Relaxed structures: Mg3Y4Ga

In Mg3Y4Ga, one Mg atom in 12 (next to 6 Mg and 8 Y) was replaced by Ag or In. All runs used one cell of 32 atoms, in which the atoms and the lattice relaxed.

Mg3Y4Ga (P4/mmm), relaxed in PBEsol:
{"group": "P4/mmm", "cell": {"a": 3.665, "c": 15.059}, "sites": [["Ga", "1d", 0.5, 0.5, 0.5], ["Mg", "1c", 0.5, 0.5, 0], ["Mg", "2h", 0.5, 0.5, 0.2572], ["Y", "2g", 0, 0, 0.1304], ["Y", "2g", 0, 0, 0.3884]]}

Mg3Y4Ga (P4/mmm), relaxed in r2SCAN+D3(BJ):
{"group": "P4/mmm", "cell": {"a": 3.712, "c": 14.979}, "sites": [["Ga", "1d", 0.5, 0.5, 0.5], ["Mg", "1c", 0.5, 0.5, 0], ["Mg", "2h", 0.5, 0.5, 0.2569], ["Y", "2g", 0, 0, 0.1305], ["Y", "2g", 0, 0, 0.3872]]}

Mg3Y4Ga (P4/mmm), relaxed in HSE06:
{"group": "P4/mmm", "cell": {"a": 3.737, "c": 15.09}, "sites": [["Ga", "1d", 0.5, 0.5, 0.5], ["Mg", "1c", 0.5, 0.5, 0], ["Mg", "2h", 0.5, 0.5, 0.2569], ["Y", "2g", 0, 0, 0.1317], ["Y", "2g", 0, 0, 0.3864]]}

Ag substituting for Mg (next to 6 Mg and 8 Y) in Mg3Y4Ga (P4/mmm), 1 in 12, relaxed in r2SCAN:
{"group": "I4/mmm", "cell": {"a": 7.45, "c": 30.023}, "sites": [["Ag", "2a", 0, 0, 0], ["Ga", "4d", 0, 0.5, 0.25], ["Ga", "4e", 0, 0, 0.2488], ["Mg", "2b", 0, 0, 0.5], ["Mg", "4c", 0, 0.5, 0], ["Mg", "4e", 0, 0, 0.1302], ["Mg", "4e", 0, 0, 0.3741], ["Mg", "8g", 0, 0.5, 0.1275], ["Y", "16m", 0.2456, 0.2456, 0.0637], ["Y", "16m", 0.2484, 0.2484, 0.3066]]}

Ag substituting for Mg (next to 6 Mg and 8 Y) in Mg3Y4Ga (P4/mmm), 1 in 12, relaxed in PBEsol:
{"group": "I4/mmm", "cell": {"a": 7.321, "c": 29.879}, "sites": [["Ag", "2b", 0, 0, 0.5], ["Ga", "4d", 0, 0.5, 0.25], ["Ga", "4e", 0, 0, 0.2509], ["Mg", "2a", 0, 0, 0], ["Mg", "4c", 0, 0.5, 0], ["Mg", "4e", 0, 0, 0.1262], ["Mg", "4e", 0, 0, 0.37], ["Mg", "8g", 0, 0.5, 0.1276], ["Y", "16m", 0.2461, 0.2461, 0.4364], ["Y", "16m", 0.2487, 0.2487, 0.1936]]}

Ag substituting for Mg (next to 6 Mg and 8 Y) in Mg3Y4Ga (P4/mmm), 1 in 12, relaxed in r2SCAN+D3(BJ):
{"group": "I4/mmm", "cell": {"a": 7.402, "c": 29.823}, "sites": [["Ag", "2b", 0, 0, 0.5], ["Ga", "4d", 0, 0.5, 0.25], ["Ga", "4e", 0, 0, 0.2512], ["Mg", "2a", 0, 0, 0], ["Mg", "4c", 0, 0.5, 0], ["Mg", "4e", 0, 0, 0.1259], ["Mg", "4e", 0, 0, 0.3698], ["Mg", "8g", 0, 0.5, 0.1275], ["Y", "16m", 0.2458, 0.2458, 0.4363], ["Y", "16m", 0.2483, 0.2483, 0.1932]]}

Ag substituting for Mg (next to 6 Mg and 8 Y) in Mg3Y4Ga (P4/mmm), 1 in 12, relaxed in HSE06:
{"group": "I4/mmm", "cell": {"a": 7.454, "c": 30.05}, "sites": [["Ag", "2b", 0, 0, 0.5], ["Ga", "4d", 0, 0.5, 0.25], ["Ga", "4e", 0, 0, 0.2509], ["Mg", "2a", 0, 0, 0], ["Mg", "4c", 0, 0.5, 0], ["Mg", "4e", 0, 0, 0.1264], ["Mg", "4e", 0, 0, 0.3703], ["Mg", "8g", 0, 0.5, 0.1276], ["Y", "16m", 0.2468, 0.2468, 0.4359], ["Y", "16m", 0.2487, 0.2487, 0.1929]]}

In substituting for Mg (next to 6 Mg and 8 Y) in Mg3Y4Ga (P4/mmm), 1 in 12, relaxed in r2SCAN:
{"group": "I4/mmm", "cell": {"a": 7.471, "c": 29.999}, "sites": [["Ga", "4d", 0, 0.5, 0.25], ["Ga", "4e", 0, 0, 0.2507], ["In", "2b", 0, 0, 0.5], ["Mg", "2a", 0, 0, 0], ["Mg", "4c", 0, 0.5, 0], ["Mg", "4e", 0, 0, 0.1276], ["Mg", "4e", 0, 0, 0.3706], ["Mg", "8g", 0, 0.5, 0.128], ["Y", "16m", 0.2488, 0.2488, 0.1934], ["Y", "16m", 0.2497, 0.2497, 0.0648]]}

In substituting for Mg (next to 6 Mg and 8 Y) in Mg3Y4Ga (P4/mmm), 1 in 12, relaxed in PBEsol:
{"group": "I4/mmm", "cell": {"a": 7.358, "c": 29.78}, "sites": [["Ga", "4d", 0, 0.5, 0.25], ["Ga", "4e", 0, 0, 0.2506], ["In", "2b", 0, 0, 0.5], ["Mg", "2a", 0, 0, 0], ["Mg", "4c", 0, 0.5, 0], ["Mg", "4e", 0, 0, 0.1277], ["Mg", "4e", 0, 0, 0.3707], ["Mg", "8g", 0, 0.5, 0.1282], ["Y", "16m", 0.2489, 0.2489, 0.1937], ["Y", "16m", 0.25, 0.25, 0.4354]]}

In substituting for Mg (next to 6 Mg and 8 Y) in Mg3Y4Ga (P4/mmm), 1 in 12, relaxed in r2SCAN+D3(BJ):
{"group": "I4/mmm", "cell": {"a": 7.424, "c": 29.805}, "sites": [["Ga", "4d", 0, 0.5, 0.25], ["Ga", "4e", 0, 0, 0.2506], ["In", "2b", 0, 0, 0.5], ["Mg", "2a", 0, 0, 0], ["Mg", "4c", 0, 0.5, 0], ["Mg", "4e", 0, 0, 0.1276], ["Mg", "4e", 0, 0, 0.3707], ["Mg", "8g", 0, 0.5, 0.128], ["Y", "16m", 0.2489, 0.2489, 0.1933], ["Y", "16m", 0.2495, 0.2495, 0.0648]]}

In substituting for Mg (next to 6 Mg and 8 Y) in Mg3Y4Ga (P4/mmm), 1 in 12, relaxed in HSE06:
{"group": "I4/mmm", "cell": {"a": 7.471, "c": 29.986}, "sites": [["Ga", "4d", 0, 0.5, 0.25], ["Ga", "4e", 0, 0, 0.2504], ["In", "2b", 0, 0, 0.5], ["Mg", "2a", 0, 0, 0], ["Mg", "4c", 0, 0.5, 0], ["Mg", "4e", 0, 0, 0.1278], ["Mg", "4e", 0, 0, 0.3711], ["Mg", "8g", 0, 0.5, 0.1279], ["Y", "16m", 0.2481, 0.2481, 0.0653], ["Y", "16m", 0.2489, 0.2489, 0.1928]]}
